Relaxed structures: SiGe5N8

Biaxial strain was applied to SiGe5N8 in the (001) plane. Positive strain is tensile. Indices refer to the conventional cell of the ordered crystal (Cc). On the hexagonal axes of the simpler crystal in which Ge and Si aren't told apart, (001) is of the type {0001}. The atoms and the rest of the lattice relaxed, so that the only stress is the imposed one.

SiGe5N8 (Cc), -0.8% biaxial strain in the (001) plane, relaxed in PBEsol:
{"group": "Cc", "cell": {"a": 8.097, "b": 13.951, "c": 5.93, "beta": 90.13}, "sites": [["Ge", "4a", 0.1631, 0.0835, 0.4898], ["Ge", "4a", 0.2068, 0.2856, 0.6957], ["Ge", "4a", 0.2896, 0.4603, 0.9927], ["Ge", "4a", 0.3282, 0.2449, 0.1957], ["Ge", "4a", 0.4674, 0.0402, 0.195], ["N", "4a", 0.0001, 0.0077, 0.9924], ["N", "4a", 0.0021, 0.3337, 0.6238], ["N", "4a", 0.1505, 0.1585, 0.7443], ["N", "4a", 0.1576, 0.1571, 0.2282], ["N", "4a", 0.1786, 0.497, 0.2435], ["N", "4a", 0.289, 0.3296, 0.966], ["N", "4a", 0.3599, 0.3052, 0.4709], ["N", "4a", 0.3646, 0.0254, 0.4683], ["Si", "4a", 0.0426, 0.1291, 0.9898]]}

SiGe5N8 (Cc), -1.6% biaxial strain in the (001) plane, relaxed in PBEsol:
{"group": "Cc", "cell": {"a": 8.032, "b": 13.839, "c": 5.962, "beta": 90.14}, "sites": [["Ge", "4a", 0.1623, 0.0844, 0.4895], ["Ge", "4a", 0.2082, 0.2859, 0.6961], ["Ge", "4a", 0.2883, 0.461, 0.9926], ["Ge", "4a", 0.3282, 0.2456, 0.1957], ["Ge", "4a", 0.4661, 0.0396, 0.1955], ["N", "4a", 0.0023, 0.3338, 0.6228], ["N", "4a", 0.1522, 0.1582, 0.7452], ["N", "4a", 0.1566, 0.1577, 0.2285], ["N", "4a", 0.1778, 0.4955, 0.2446], ["N", "4a", 0.2899, 0.3298, 0.9651], ["N", "4a", 0.3602, 0.3049, 0.4703], ["N", "4a", 0.3642, 0.0257, 0.4681], ["N", "4a", 0.4999, 0.4924, 0.4925], ["Si", "4a", 0.0437, 0.1293, 0.9896]]}

SiGe5N8 (Cc), -2.4% biaxial strain in the (001) plane, relaxed in PBEsol:
{"group": "Cc", "cell": {"a": 7.966, "b": 13.726, "c": 5.996, "beta": 90.16}, "sites": [["Ge", "4a", 0.0353, 0.461, 0.3039], ["Ge", "4a", 0.1717, 0.2536, 0.3043], ["Ge", "4a", 0.2131, 0.0381, 0.5074], ["Ge", "4a", 0.2903, 0.2139, 0.8036], ["Ge", "4a", 0.3386, 0.4145, 0.0109], ["N", "4a", 0.0003, 0.0076, 0.0074], ["N", "4a", 0.1361, 0.4739, 0.032], ["N", "4a", 0.1393, 0.1955, 0.0301], ["N", "4a", 0.2093, 0.17, 0.5356], ["N", "4a", 0.3231, 0.0063, 0.2543], ["N", "4a", 0.3444, 0.3416, 0.2714], ["N", "4a", 0.3462, 0.3422, 0.7541], ["N", "4a", 0.4973, 0.166, 0.878], ["Si", "4a", 0.455, 0.3706, 0.5108]]}

SiGe5N8 (Cc), -2.4% biaxial strain in the (001) plane, other dimensions held, relaxed in PBEsol:
{"group": "Cc", "cell": {"a": 7.966, "b": 13.726, "c": 5.899, "beta": 90.11}, "sites": [["Ge", "4a", 0.0341, 0.4605, 0.3059], ["Ge", "4a", 0.1713, 0.2545, 0.3064], ["Ge", "4a", 0.2124, 0.0387, 0.5053], ["Ge", "4a", 0.2917, 0.2141, 0.8059], ["Ge", "4a", 0.3385, 0.4152, 0.0093], ["N", "4a", 0.0004, 0.0078, 0.0047], ["N", "4a", 0.1365, 0.4738, 0.0328], ["N", "4a", 0.139, 0.1954, 0.0311], ["N", "4a", 0.2089, 0.1698, 0.5369], ["N", "4a", 0.3242, 0.0073, 0.251], ["N", "4a", 0.3448, 0.3408, 0.2689], ["N", "4a", 0.3451, 0.3419, 0.7524], ["N", "4a", 0.4972, 0.166, 0.8841], ["Si", "4a", 0.4558, 0.3704, 0.5091]]}
